Relaxed structures: Na6O2ClI

In Na6O2ClI, every Na atom was replaced by Li, Rb or Ag. Each began in the structure of Na6O2ClI, and the atoms and the lattice relaxed within its symmetry.

Ag6O2ClI (P4/mmm), held on the lattice of Na6O2ClI, relaxed in PBE (VASP):
{"group": "P4/mmm", "cell": {"a": 4.64, "c": 9.282}, "sites": [["Ag", "1a", 0, 0, 0], ["Ag", "1b", 0, 0, 0.5], ["Ag", "4i", 0, 0.5, 0.2261], ["Cl", "1c", 0.5, 0.5, 0], ["I", "1d", 0.5, 0.5, 0.5], ["O", "2g", 0, 0, 0.2428]]}
